Relaxed structures: GeSb2SeTe3

One point defect at a time was put into a sheet of GeSb2SeTe3: Ge vacancy; Te vacancy (next to 3 Ge and 3 Sb). The perfect cell has 28 atoms. Its lattice was held, and the atoms relaxed.

A neutral Ge vacancy in a sheet of GeSb2SeTe3, 28-atom cell, spin-polarized, relaxed in PBE (VASP):
27
Lattice="8.4058 0 0 -4.2029 7.2797 0 0 0 23.9635" pbc="T T F"
Te 4.203 0 6.458
Te 2.104 3.641 6.465
Te 6.302 3.641 6.465
Te 4.203 7.276 6.465
Sb 2.112 1.207 8.222
Sb 6.293 1.207 8.222
Sb 0 4.866 8.222
Sb 4.203 4.853 8.222
Te 0 2.427 10.281
Te 4.203 2.423 10.25
Te -2.098 6.068 10.25
Te 2.098 6.068 10.25
Sb 0 0.018 12.328
Sb 4.203 0 12.308
Sb -2.086 3.631 12.328
Sb 2.086 3.631 12.328
Te 2.095 1.217 14.079
Te 6.311 1.217 14.079
Te 0 4.845 14.079
Te 4.203 4.853 14.153
Ge 4.203 2.655 16.506
Ge -2.299 5.952 16.506
Ge 2.299 5.952 16.506
Se 4.203 0 17.343
Se 2.172 3.681 17.493
Se 6.234 3.681 17.493
Se 4.203 7.198 17.493

A neutral Te vacancy (next to 3 Ge and 3 Sb) in a sheet of GeSb2SeTe3, 28-atom cell, relaxed in PBE (VASP):
27
Lattice="8.4058 0 0 -4.2029 7.2797 0 0 0 23.9635" pbc="T T F"
Te 2.086 3.604 6.526
Te -2.117 3.69 6.491
Te -4.145 7.258 6.461
Te -0.088 7.258 6.461
Sb 6.289 1.224 8.034
Sb 0.035 4.867 8.263
Sb 4.138 4.867 8.263
Sb 2.086 1.194 8.364
Te -0.054 2.409 10.249
Te 4.226 2.409 10.249
Te -2.117 6.03 10.308
Te 2.086 6.14 10.427
Sb 2.086 3.705 12.076
Sb 0.271 0.066 12.403
Sb 3.902 0.066 12.403
Sb 6.289 3.592 12.52
Te 6.289 1.156 14.112
Te 0.011 4.888 14.069
Te 4.162 4.888 14.069
Ge -0.088 2.433 16.376
Ge 4.261 2.433 16.376
Ge -2.117 6.009 16.388
Ge 2.086 6.075 16.4
Se 4.198 0.002 17.534
Se 8.38 0.002 17.534
Se 2.086 3.655 17.485
Se 6.289 3.623 17.63
